Relaxed structures: Ba2CoWO6

In Ba2CoWO6, one Co atom in 4 was replaced by Cr or Sb. All runs used one cell of 40 atoms, in which the atoms and the lattice relaxed.

Cr substituting for Co in Ba2CoWO6 (Fm-3m), 1 in 4, spin-polarized, relaxed in r2SCAN (VASP):
{"group": "Pm-3m", "cell": {"a": 8.08}, "sites": [["Ba", "8g", 0.2518, 0.2518, 0.2518], ["Co", "3c", 0, 0.5, 0.5], ["Cr", "1a", 0, 0, 0], ["O", "6e", 0, 0, 0.253], ["O", "6f", 0.2598, 0.5, 0.5], ["O", "12h", 0, 0.2375, 0.5], ["W", "1b", 0.5, 0.5, 0.5], ["W", "3d", 0, 0, 0.5]]}

Cr substituting for Co in Ba2CoWO6 (Fm-3m), 1 in 4, spin-polarized, relaxed in PBEsol (VASP):
{"group": "Pm-3m", "cell": {"a": 8.004}, "sites": [["Ba", "8g", 0.2516, 0.2516, 0.2516], ["Co", "3c", 0, 0.5, 0.5], ["Cr", "1a", 0, 0, 0], ["O", "6e", 0, 0, 0.2516], ["O", "6f", 0.258, 0.5, 0.5], ["O", "12h", 0, 0.2402, 0.5], ["W", "1b", 0.5, 0.5, 0.5], ["W", "3d", 0, 0, 0.5]]}

Sb substituting for Co in Ba2CoWO6 (Fm-3m), 1 in 4, spin-polarized, relaxed in r2SCAN (VASP):
{"group": "Pm-3m", "cell": {"a": 8.209}, "sites": [["Ba", "8g", 0.2555, 0.2555, 0.2555], ["Co", "3c", 0, 0.5, 0.5], ["O", "6e", 0, 0, 0.2639], ["O", "6f", 0.2626, 0.5, 0.5], ["O", "12h", 0, 0.2355, 0.5], ["Sb", "1a", 0, 0, 0], ["W", "1b", 0.5, 0.5, 0.5], ["W", "3d", 0, 0, 0.5]]}

Sb substituting for Co in Ba2CoWO6 (Fm-3m), 1 in 4, spin-polarized, relaxed in PBEsol (VASP):
{"group": "Pm-3m", "cell": {"a": 8.133}, "sites": [["Ba", "8g", 0.256, 0.256, 0.256], ["Co", "3c", 0, 0.5, 0.5], ["O", "6e", 0, 0, 0.2617], ["O", "6f", 0.2606, 0.5, 0.5], ["O", "12h", 0, 0.2377, 0.5], ["Sb", "1a", 0, 0, 0], ["W", "1b", 0.5, 0.5, 0.5], ["W", "3d", 0, 0, 0.5]]}
